Relaxed structures: BaIr3B2

In BaIr3B2, every Ba atom was replaced by Sr, Y, La or Eu. Each began in the structure of BaIr3B2, and the atoms and the lattice relaxed within its symmetry.

BaIr3B2 (P6/mmm), relaxed in PBEsol (our DFT code):
{"group": "P6/mmm", "cell": {"a": 5.751, "c": 2.929}, "sites": [["B", "2c", "1/3", "2/3", 0], ["Ba", "1a", 0, 0, 0], ["Ir", "3g", 0, 0.5, 0.5]]}

BaIr3B2 (P6/mmm), relaxed in SG4 (VASP):
{"group": "P6/mmm", "cell": {"a": 5.747, "c": 2.929}, "sites": [["B", "2c", "1/3", "2/3", 0], ["Ba", "1a", 0, 0, 0], ["Ir", "3g", 0, 0.5, 0.5]]}

BaIr3B2 (P6/mmm), relaxed in AM05+U (VASP):
{"group": "P6/mmm", "cell": {"a": 5.745, "c": 2.926}, "sites": [["B", "2c", "1/3", "2/3", 0], ["Ba", "1a", 0, 0, 0], ["Ir", "3g", 0, 0.5, 0.5]]}

BaIr3B2 (P6/mmm), relaxed in HSE06 (our DFT code):
{"group": "P6/mmm", "cell": {"a": 5.76, "c": 2.935}, "sites": [["B", "2c", "1/3", "2/3", 0], ["Ba", "1a", 0, 0, 0], ["Ir", "3g", 0, 0.5, 0.5]]}

BaIr3B2 (P6/mmm), relaxed in LDA (SIESTA):
{"group": "P6/mmm", "cell": {"a": 5.725, "c": 2.922}, "sites": [["B", "2c", "1/3", "2/3", 0], ["Ba", "1a", 0, 0, 0], ["Ir", "3g", 0, 0.5, 0.5]]}

SrIr3B2 (P6/mmm), relaxed in PBEsol (our DFT code):
{"group": "P6/mmm", "cell": {"a": 5.662, "c": 2.917}, "sites": [["B", "2c", "1/3", "2/3", 0], ["Ir", "3g", 0, 0.5, 0.5], ["Sr", "1a", 0, 0, 0]]}

SrIr3B2 (P6/mmm), relaxed in SG4 (VASP):
{"group": "P6/mmm", "cell": {"a": 5.665, "c": 2.919}, "sites": [["B", "2c", "1/3", "2/3", 0], ["Ir", "3g", 0, 0.5, 0.5], ["Sr", "1a", 0, 0, 0]]}

SrIr3B2 (P6/mmm), relaxed in AM05+U (VASP):
{"group": "P6/mmm", "cell": {"a": 5.661, "c": 2.915}, "sites": [["B", "2c", "1/3", "2/3", 0], ["Ir", "3g", 0, 0.5, 0.5], ["Sr", "1a", 0, 0, 0]]}

SrIr3B2 (P6/mmm), relaxed in LDA (SIESTA):
{"group": "P6/mmm", "cell": {"a": 5.628, "c": 2.905}, "sites": [["B", "2c", "1/3", "2/3", 0], ["Ir", "3g", 0, 0.5, 0.5], ["Sr", "1a", 0, 0, 0]]}

YIr3B2 (P6/mmm), relaxed in AM05+U (VASP):
{"group": "P6/mmm", "cell": {"a": 5.404, "c": 3.12}, "sites": [["B", "2c", "1/3", "2/3", 0], ["Ir", "3g", 0, 0.5, 0.5], ["Y", "1a", 0, 0, 0]]}

YIr3B2 (P6/mmm), relaxed in HSE06 (our DFT code):
{"group": "P6/mmm", "cell": {"a": 5.465, "c": 3.061}, "sites": [["B", "2c", "1/3", "2/3", 0], ["Ir", "3g", 0, 0.5, 0.5], ["Y", "1a", 0, 0, 0]]}

LaIr3B2 (P6/mmm), relaxed in PBEsol (our DFT code):
{"group": "P6/mmm", "cell": {"a": 5.516, "c": 3.108}, "sites": [["B", "2c", "1/3", "2/3", 0], ["Ir", "3g", 0, 0.5, 0.5], ["La", "1a", 0, 0, 0]]}

LaIr3B2 (P6/mmm), relaxed in AM05+U (VASP):
{"group": "P6/mmm", "cell": {"a": 5.506, "c": 3.108}, "sites": [["B", "2c", "1/3", "2/3", 0], ["Ir", "3g", 0, 0.5, 0.5], ["La", "1a", 0, 0, 0]]}

LaIr3B2 (P6/mmm), relaxed in HSE06 (our DFT code) (doubtful: it relaxed to a cell whose proportions differ from the given one's by over 8%):
{"group": "P6/mmm", "cell": {"a": 5.66, "c": 2.951}, "sites": [["B", "2c", "1/3", "2/3", 0], ["Ir", "3g", 0, 0.5, 0.5], ["La", "1a", 0, 0, 0]]}

EuIr3B2 (P6/mmm), spin-polarized, relaxed in AM05+U (VASP):
{"group": "P6/mmm", "cell": {"a": 5.644, "c": 2.909}, "sites": [["B", "2c", "1/3", "2/3", 0], ["Eu", "1a", 0, 0, 0], ["Ir", "3g", 0, 0.5, 0.5]]}

EuIr3B2 (P6/mmm), spin-polarized, relaxed in r2SCAN (VASP):
{"group": "P6/mmm", "cell": {"a": 5.664, "c": 2.937}, "sites": [["B", "2c", "1/3", "2/3", 0], ["Eu", "1a", 0, 0, 0], ["Ir", "3g", 0, 0.5, 0.5]]}

EuIr3B2 (P6/mmm), spin-polarized, relaxed in HSE06 (our DFT code):
{"group": "P6/mmm", "cell": {"a": 5.659, "c": 2.912}, "sites": [["B", "2c", "1/3", "2/3", 0], ["Eu", "1a", 0, 0, 0], ["Ir", "3g", 0, 0.5, 0.5]]}

SrIr3B2 (P6/mmm), held on the lattice of BaIr3B2, relaxed in PBEsol (our DFT code):
{"group": "P6/mmm", "cell": {"a": 5.751, "c": 2.929}, "sites": [["B", "2c", "1/3", "2/3", 0], ["Ir", "3g", 0, 0.5, 0.5], ["Sr", "1a", 0, 0, 0]]}

SrIr3B2 (P6/mmm), held on the lattice of BaIr3B2, relaxed in AM05+U (VASP):
{"group": "P6/mmm", "cell": {"a": 5.745, "c": 2.926}, "sites": [["B", "2c", "1/3", "2/3", 0], ["Ir", "3g", 0, 0.5, 0.5], ["Sr", "1a", 0, 0, 0]]}

SrIr3B2 (P6/mmm), held on the lattice of BaIr3B2, relaxed in HSE06 (our DFT code):
{"group": "P6/mmm", "cell": {"a": 5.76, "c": 2.935}, "sites": [["B", "2c", "1/3", "2/3", 0], ["Ir", "3g", 0, 0.5, 0.5], ["Sr", "1a", 0, 0, 0]]}
